Relaxed structures: Mg15BiTe16

A second Bi atom was put on Mg sites at different distances from the first, in Bi-doped MgTe. All runs used one cell of 32 atoms, in which the atoms and the lattice relaxed.

Mg15BiTe16 (I-43m), spin-polarized, relaxed in r2SCAN (our DFT code):
{"group": "I-43m", "cell": {"a": 13.023}, "sites": [["Bi", "2a", 0, 0, 0], ["Mg", "6b", 0, 0, 0.5], ["Mg", "24g", 0.001, 0.2537, 0.2537], ["Te", "8c", 0.1381, 0.1381, 0.8619], ["Te", "24g", 0.1233, 0.1233, 0.3743]]}

Mg15BiTe16 (I-43m), spin-polarized, relaxed in PBEsol (our DFT code) (doubtful):
{"group": "I-43m", "cell": {"a": 12.95}, "sites": [["Bi", "2a", 0, 0, 0], ["Mg", "6b", 0, 0, 0.5], ["Mg", "24g", 0.0016, 0.2537, 0.2537], ["Te", "8c", 0.1367, 0.1367, 0.8633], ["Te", "24g", 0.1235, 0.1235, 0.3744]]}

Mg15BiTe16 (I-43m), spin-polarized, relaxed in r2SCAN+D3(BJ)-ATM (our DFT code):
{"group": "I-43m", "cell": {"a": 12.959}, "sites": [["Bi", "2a", 0, 0, 0], ["Mg", "6b", 0, 0, 0.5], ["Mg", "24g", 0.0012, 0.2538, 0.2538], ["Te", "8c", 0.1383, 0.1383, 0.8617], ["Te", "24g", 0.1233, 0.1233, 0.3743]]}

Mg15BiTe16 (I-43m), spin-polarized, relaxed in MS-B86bl (VASP):
{"group": "I-43m", "cell": {"a": 13.143}, "sites": [["Bi", "2a", 0, 0, 0], ["Mg", "6b", 0, 0, 0.5], ["Mg", "24g", 0.001, 0.2534, 0.2534], ["Te", "8c", 0.1369, 0.1369, 0.8631], ["Te", "24g", 0.1235, 0.1235, 0.3745]]}

Mg7BiTe8 (Cm), close pair, relaxed in r2SCAN (our DFT code):
{"group": "Cm", "cell": {"a": 12.631, "b": 18.792, "c": 11.282, "beta": 124.03}, "sites": [["Bi", "2a", 0.047, 0, 0.0689], ["Bi", "2a", 0.2285, 0.5, 0.434], ["Mg", "2a", 0.2542, 0, 0.5107], ["Mg", "2a", 0.4938, 0, 0.9889], ["Mg", "4b", 0.1195, 0.1264, 0.7499], ["Mg", "4b", 0.1449, 0.3833, 0.7497], ["Mg", "4b", 0.249, 0.2386, 0.5051], ["Mg", "4b", 0.3669, 0.369, 0.2486], ["Mg", "4b", 0.3682, 0.1309, 0.251], ["Mg", "4b", 0.4939, 0.2388, 0.9947], ["Te", "2a", 0.24, 0, 0.7501], ["Te", "2a", 0.292, 0.5, 0.7503], ["Te", "2a", 0.4477, 0, 0.2039], ["Te", "2a", 0.4931, 0.5, 0.2966], ["Te", "4b", 0.0029, 0.25, 0.2499], ["Te", "4b", 0.1244, 0.1418, 0.9993], ["Te", "4b", 0.1263, 0.3803, 0.991], ["Te", "4b", 0.2463, 0.2486, 0.7499], ["Te", "4b", 0.3748, 0.3582, 0.5006], ["Te", "4b", 0.3849, 0.1196, 0.5086]]}

Mg7BiTe8 (Cm), close pair, relaxed in PBEsol (our DFT code):
{"group": "Cm", "cell": {"a": 12.484, "b": 18.762, "c": 11.193, "beta": 123.89}, "sites": [["Bi", "2a", 0.2712, 0, 0.5697], ["Bi", "2a", 0.4513, 0.5, 0.93], ["Mg", "2a", 0.005, 0.5, 0.0086], ["Mg", "2a", 0.2465, 0.5, 0.4916], ["Mg", "4b", 0.0073, 0.2624, 0.0068], ["Mg", "4b", 0.1318, 0.3684, 0.7476], ["Mg", "4b", 0.1341, 0.1316, 0.7524], ["Mg", "4b", 0.2505, 0.2624, 0.4931], ["Mg", "4b", 0.3509, 0.115, 0.25], ["Mg", "4b", 0.3821, 0.3749, 0.25], ["Te", "2a", 0.0094, 0, 0.7042], ["Te", "2a", 0.0551, 0.5, 0.7957], ["Te", "2a", 0.2012, 0, 0.2501], ["Te", "2a", 0.2597, 0.5, 0.2501], ["Te", "4b", 0.1127, 0.3807, 0.4888], ["Te", "4b", 0.1271, 0.1418, 0.5002], ["Te", "4b", 0.2566, 0.2517, 0.25], ["Te", "4b", 0.3739, 0.1193, 0.0112], ["Te", "4b", 0.3769, 0.3582, 0.9998], ["Te", "4b", 0.4964, 0.25, 0.75]]}

Mg7BiTe8 (Cm), close pair, relaxed in r2SCAN+D3(BJ)-ATM (our DFT code):
{"group": "Cm", "cell": {"a": 12.528, "b": 18.731, "c": 11.219, "beta": 123.94}, "sites": [["Bi", "2a", 0.2719, 0, 0.5688], ["Bi", "2a", 0.4529, 0.5, 0.931], ["Mg", "2a", 0.0063, 0.5, 0.0108], ["Mg", "2a", 0.2456, 0.5, 0.4893], ["Mg", "4b", 0.0065, 0.262, 0.0057], ["Mg", "4b", 0.1318, 0.3688, 0.7485], ["Mg", "4b", 0.1333, 0.1312, 0.7515], ["Mg", "4b", 0.2508, 0.262, 0.4943], ["Mg", "4b", 0.3534, 0.1163, 0.25], ["Mg", "4b", 0.3814, 0.3739, 0.25], ["Te", "2a", 0.0074, 0, 0.703], ["Te", "2a", 0.0543, 0.5, 0.797], ["Te", "2a", 0.2057, 0, 0.25], ["Te", "2a", 0.2606, 0.5, 0.25], ["Te", "4b", 0.114, 0.3807, 0.4905], ["Te", "4b", 0.1258, 0.1423, 0.4997], ["Te", "4b", 0.2544, 0.2516, 0.25], ["Te", "4b", 0.3735, 0.1193, 0.0096], ["Te", "4b", 0.3761, 0.3577, 0.0004], ["Te", "4b", 0.4967, 0.25, 0.75]]}

Mg7BiTe8 (Cm), close pair, relaxed in MS-B86bl (VASP):
{"group": "Cm", "cell": {"a": 12.777, "b": 18.935, "c": 11.383, "beta": 124.14}, "sites": [["Bi", "2a", 0.0446, 0, 0.0651], ["Bi", "2a", 0.2294, 0.5, 0.4355], ["Mg", "2a", 0.2544, 0, 0.5095], ["Mg", "2a", 0.4948, 0, 0.9903], ["Mg", "4b", 0.1204, 0.1263, 0.75], ["Mg", "4b", 0.1441, 0.3832, 0.75], ["Mg", "4b", 0.2489, 0.2396, 0.5047], ["Mg", "4b", 0.3668, 0.3697, 0.2487], ["Mg", "4b", 0.368, 0.1303, 0.2512], ["Mg", "4b", 0.4942, 0.2396, 0.9952], ["Te", "2a", 0.2413, 0, 0.7499], ["Te", "2a", 0.2908, 0.5, 0.7501], ["Te", "2a", 0.4508, 0, 0.2066], ["Te", "2a", 0.4942, 0.5, 0.2934], ["Te", "4b", 0.0019, 0.25, 0.25], ["Te", "4b", 0.1241, 0.1405, 0.9993], ["Te", "4b", 0.1258, 0.3798, 0.9915], ["Te", "4b", 0.2465, 0.2488, 0.75], ["Te", "4b", 0.3748, 0.3595, 0.5007], ["Te", "4b", 0.3844, 0.1202, 0.5085]]}

Mg7BiTe8 (P-4m2), far pair, spin-polarized, relaxed in r2SCAN (our DFT code):
{"group": "P-4m2", "cell": {"a": 9.253, "c": 6.589}, "sites": [["Bi", "1a", 0, 0, 0], ["Mg", "1b", 0.5, 0.5, 0], ["Mg", "2g", 0, 0.5, 0.9953], ["Mg", "4i", 0.2575, 0.2575, 0.5], ["Te", "4j", 0, 0.2739, 0.2771], ["Te", "4k", 0.2526, 0.5, 0.7569]]}

Mg7BiTe8 (P-4m2), far pair, spin-polarized, relaxed in PBEsol (our DFT code):
{"group": "P-4m2", "cell": {"a": 9.217, "c": 6.529}, "sites": [["Bi", "1a", 0, 0, 0], ["Mg", "1b", 0.5, 0.5, 0], ["Mg", "2g", 0, 0.5, 0.9913], ["Mg", "4i", 0.2568, 0.2568, 0.5], ["Te", "4j", 0, 0.2734, 0.2732], ["Te", "4k", 0.2527, 0.5, 0.7554]]}

Mg7BiTe8 (P-4m2), far pair, spin-polarized, relaxed in r2SCAN+D3(BJ)-ATM (our DFT code):
{"group": "P-4m2", "cell": {"a": 9.204, "c": 6.561}, "sites": [["Bi", "1a", 0, 0, 0], ["Mg", "1b", 0.5, 0.5, 0], ["Mg", "2g", 0, 0.5, 0.9948], ["Mg", "4i", 0.2576, 0.2576, 0.5], ["Te", "4j", 0, 0.2742, 0.2773], ["Te", "4k", 0.2526, 0.5, 0.757]]}

Mg7BiTe8 (P-4m2), far pair, spin-polarized, relaxed in MS-B86bl (VASP):
{"group": "P-4m2", "cell": {"a": 9.334, "c": 6.638}, "sites": [["Bi", "1a", 0, 0, 0], ["Mg", "1b", 0.5, 0.5, 0], ["Mg", "2g", 0, 0.5, 0.9944], ["Mg", "4i", 0.2568, 0.2568, 0.5], ["Te", "4j", 0, 0.2721, 0.2736], ["Te", "4k", 0.2525, 0.5, 0.7557]]}
